Relaxed structures: Cu2CdGeSe2Te2

The Cu and Ge atoms of Cu2CdGeSe2Te2 were arranged in different patterns on the sites that they share. All patterns used one cell of 16 atoms with 6 of these sites, and the atoms and the lattice relaxed.

Cu2CdGeSe2Te2 (P1), relaxed in r2SCAN (VASP):
16
Lattice="-5.722 -2.9851 -2.9941 -5.8196 2.9886 2.9925 -0.0993 5.9744 -5.9873" pbc="T T T"
Cd -5.822 2.989 -6.063
Cu -8.755 5.826 -6.003
Se -10.073 4.394 -4.561
Te -7.407 1.381 -4.359
Te -4.233 4.596 -4.36
Te -7.506 7.355 -4.36
Cu -2.935 2.837 -3.008
Cu -8.706 3.142 -3.011
Ge -5.77 0.002 -2.846
Ge -5.869 5.976 -2.847
Se -7.29 -1.401 -1.567
Se -4.253 1.405 -1.567
Se -7.388 4.573 -1.567
Te -9.954 1.611 -1.367
Cd -5.821 2.989 -0.076
Cu -2.886 0.153 -0.016

Cu2CdGeSe2Te2 (P1), P1 order with 67% unlike pairs, relaxed in r2SCAN (VASP):
16
Lattice="-5.8765 -2.9858 -2.9235 -5.9745 2.9259 2.9811 -0.0376 5.9154 -5.9074" pbc="T T T"
Cd -5.931 2.923 -6.026
Cu -8.923 5.764 -5.852
Se -10.3 4.287 -4.469
Te -7.424 1.33 -4.265
Te -4.443 4.513 -4.271
Te -7.492 7.243 -4.266
Cu -2.979 2.837 -2.927
Ge -8.909 3.032 -2.903
Cu -5.91 -0.044 -2.737
Cu -5.977 5.869 -2.739
Se -7.487 -1.397 -1.512
Se -4.356 1.359 -1.544
Se -7.555 4.517 -1.513
Te -10.349 1.525 -1.288
Cd -5.961 2.921 -0.12
Ge -2.965 0.104 0.022

Cu2CdGeSe2Te2 (P1), P1 order with 67% unlike pairs, relaxed in PBEsol (VASP):
16
Lattice="-5.8369 -2.9648 -2.9029 -5.9311 2.899 2.9604 -0.0341 5.8697 -5.8683" pbc="T T T"
Cd -5.888 2.9 -5.979
Cu -8.86 5.705 -5.812
Se -10.24 4.263 -4.462
Te -7.366 1.296 -4.25
Te -7.43 7.163 -4.253
Te -4.411 4.465 -4.227
Cu -2.959 2.803 -2.907
Ge -8.844 3.007 -2.885
Cu -5.869 -0.047 -2.718
Cu -5.933 5.82 -2.721
Se -4.339 1.361 -1.557
Se -7.422 -1.368 -1.487
Se -7.486 4.498 -1.489
Te -10.278 1.497 -1.264
Cd -5.918 2.897 -0.113
Ge -2.943 0.105 0.021

Cu2CdGeSe2Te2 (P1), P1 order with 50% unlike pairs, relaxed in PBEsol (VASP):
16
Lattice="-5.8283 -3.0411 -2.9445 -5.8487 2.8972 2.9401 -0.0244 5.9412 -5.8873" pbc="T T T"
Cd -5.701 2.9 -6.087
Cu -8.769 5.689 -5.849
Se -10.088 4.222 -4.549
Te -7.44 1.473 -4.251
Te -4.372 4.63 -4.309
Te -7.406 7.132 -4.286
Ge -2.91 2.782 -3.033
Cu -8.879 3.134 -2.855
Ge -5.884 -0.183 -2.826
Cu -5.844 5.941 -2.717
Se -7.302 4.427 -1.639
Se -7.466 -1.535 -1.53
Se -4.353 1.285 -1.474
Te -10.037 1.414 -1.399
Cu -2.859 0.026 -0.044
Cd -5.978 2.896 0.037
